Relaxed structures: Sr2IrRuFe2Ge4

In Sr2IrRuFe2Ge4, every Ge atom was replaced by Si, Sn or Pb. Each began in the structure of Sr2IrRuFe2Ge4, and the atoms and the lattice relaxed within its symmetry.

Sr2IrRuFe2Ge4 (C222), spin-polarized, relaxed in PBEsol:
{"group": "C222", "cell": {"a": 5.811, "b": 10.653, "c": 5.81}, "sites": [["Fe", "2a", 0, 0, 0], ["Fe", "2c", 0, 0.5, 0.5], ["Ge", "8l", 0.2477, 0.117, 0.2521], ["Ir", "2b", 0, 0.5, 0], ["Ru", "2d", 0, 0, 0.5], ["Sr", "4k", 0.25, 0.25, 0.7517]]}

Sr2IrRuFe2Ge4 (C222), spin-polarized, relaxed in HSEsol (doubtful):
{"group": "C222", "cell": {"a": 5.729, "b": 11.109, "c": 5.727}, "sites": [["Fe", "2a", 0, 0, 0], ["Fe", "2c", 0, 0.5, 0.5], ["Ge", "8l", 0.2473, 0.1268, 0.2528], ["Ir", "2b", 0, 0.5, 0], ["Ru", "2d", 0, 0, 0.5], ["Sr", "4k", 0.25, 0.25, 0.7524]]}

Sr2IrRuFe2Si4 (C222), spin-polarized, relaxed in HSEsol (doubtful):
{"group": "C222", "cell": {"a": 5.711, "b": 10.512, "c": 5.709}, "sites": [["Fe", "2a", 0, 0, 0], ["Fe", "2c", 0, 0.5, 0.5], ["Ir", "2b", 0, 0.5, 0], ["Ru", "2d", 0, 0, 0.5], ["Si", "8l", 0.2474, 0.1159, 0.2526], ["Sr", "4k", 0.25, 0.25, 0.7517]]}

Sr2IrRuFe2Sn4 (C222), spin-polarized, unstable to distortion according to a learned potential, relaxed in r2SCAN (doubtful):
{"group": "C222", "cell": {"a": 6.138, "b": 12.012, "c": 6.125}, "sites": [["Fe", "2a", 0, 0, 0], ["Fe", "2c", 0, 0.5, 0.5], ["Ir", "2b", 0, 0.5, 0], ["Ru", "2d", 0, 0, 0.5], ["Sn", "8l", 0.2481, 0.1244, 0.2516], ["Sr", "4k", 0.25, 0.25, 0.752]]}

Sr2IrRuFe2Sn4 (C222), spin-polarized, unstable to distortion according to a learned potential, relaxed in HSE06 (doubtful):
{"group": "C222", "cell": {"a": 6.125, "b": 12.108, "c": 6.121}, "sites": [["Fe", "2a", 0, 0, 0], ["Fe", "2c", 0, 0.5, 0.5], ["Ir", "2b", 0, 0.5, 0], ["Ru", "2d", 0, 0, 0.5], ["Sn", "8l", 0.2474, 0.1265, 0.2524], ["Sr", "4k", 0.25, 0.25, 0.753]]}

Sr2IrRuFe2Sn4 (C222), spin-polarized, unstable to distortion according to a learned potential, relaxed in HSEsol (doubtful):
{"group": "C222", "cell": {"a": 6.027, "b": 12.042, "c": 6.042}, "sites": [["Fe", "2a", 0, 0, 0], ["Fe", "2c", 0, 0.5, 0.5], ["Ir", "2b", 0, 0.5, 0], ["Ru", "2d", 0, 0, 0.5], ["Sn", "8l", 0.2472, 0.127, 0.2524], ["Sr", "4k", 0.25, 0.25, 0.7528]]}

Sr2IrRuFe2Pb4 (C222), spin-polarized, unstable to distortion according to a learned potential, relaxed in r2SCAN (doubtful):
{"group": "C222", "cell": {"a": 6.126, "b": 12.84, "c": 6.123}, "sites": [["Fe", "2a", 0, 0, 0], ["Fe", "2c", 0, 0.5, 0.5], ["Ir", "2b", 0, 0.5, 0], ["Pb", "8l", 0.2479, 0.1256, 0.2526], ["Ru", "2d", 0, 0, 0.5], ["Sr", "4k", 0.25, 0.25, 0.7532]]}

Sr2IrRuFe2Pb4 (C222), spin-polarized, unstable to distortion according to a learned potential, relaxed in HSE06 (doubtful):
{"group": "C222", "cell": {"a": 6.17, "b": 12.767, "c": 6.16}, "sites": [["Fe", "2a", 0, 0, 0], ["Fe", "2c", 0, 0.5, 0.5], ["Ir", "2b", 0, 0.5, 0], ["Pb", "8l", 0.2472, 0.1268, 0.2528], ["Ru", "2d", 0, 0, 0.5], ["Sr", "4k", 0.25, 0.25, 0.754]]}

Sr2IrRuFe2Pb4 (C222), spin-polarized, unstable to distortion according to a learned potential, relaxed in HSEsol (doubtful):
{"group": "C222", "cell": {"a": 6.066, "b": 12.673, "c": 6.072}, "sites": [["Fe", "2a", 0, 0, 0], ["Fe", "2c", 0, 0.5, 0.5], ["Ir", "2d", 0, 0, 0.5], ["Pb", "8l", 0.2467, 0.3726, 0.2468], ["Ru", "2b", 0, 0.5, 0], ["Sr", "4k", 0.25, 0.25, 0.7459]]}

Sr2IrRuFe2Sn4 (C222), held on the lattice of Sr2IrRuFe2Ge4, spin-polarized, relaxed in PBEsol:
{"group": "C222", "cell": {"a": 5.811, "b": 10.654, "c": 5.81}, "sites": [["Fe", "2a", 0, 0, 0], ["Fe", "2c", 0, 0.5, 0.5], ["Ir", "2b", 0, 0.5, 0], ["Ru", "2d", 0, 0, 0.5], ["Sn", "8l", 0.2478, 0.1265, 0.2523], ["Sr", "4k", 0.25, 0.25, 0.7523]]}

Sr2IrRuFe2Sn4 (C222), held on the lattice of Sr2IrRuFe2Ge4, spin-polarized, relaxed in r2SCAN (doubtful):
{"group": "C222", "cell": {"a": 5.815, "b": 11.127, "c": 5.811}, "sites": [["Fe", "2a", 0, 0, 0], ["Fe", "2c", 0, 0.5, 0.5], ["Ir", "2b", 0, 0.5, 0], ["Ru", "2d", 0, 0, 0.5], ["Sn", "8l", 0.2476, 0.1298, 0.2521], ["Sr", "4k", 0.25, 0.25, 0.7521]]}

Sr2IrRuFe2Sn4 (C222), held on the lattice of Sr2IrRuFe2Ge4, spin-polarized, relaxed in HSE06 (doubtful):
{"group": "C222", "cell": {"a": 5.858, "b": 11.037, "c": 5.863}, "sites": [["Fe", "2a", 0, 0, 0], ["Fe", "2c", 0, 0.5, 0.5], ["Ir", "2b", 0, 0.5, 0], ["Ru", "2d", 0, 0, 0.5], ["Sn", "8l", 0.2472, 0.1304, 0.2524], ["Sr", "4k", 0.25, 0.25, 0.7526]]}

Sr2IrRuFe2Sn4 (C222), held on the lattice of Sr2IrRuFe2Ge4, spin-polarized, relaxed in HSEsol (doubtful):
{"group": "C222", "cell": {"a": 5.786, "b": 10.925, "c": 5.798}, "sites": [["Fe", "2a", 0, 0, 0], ["Fe", "2c", 0, 0.5, 0.5], ["Ir", "2b", 0, 0.5, 0], ["Ru", "2d", 0, 0, 0.5], ["Sn", "8l", 0.2473, 0.1307, 0.2526], ["Sr", "4k", 0.25, 0.25, 0.7526]]}
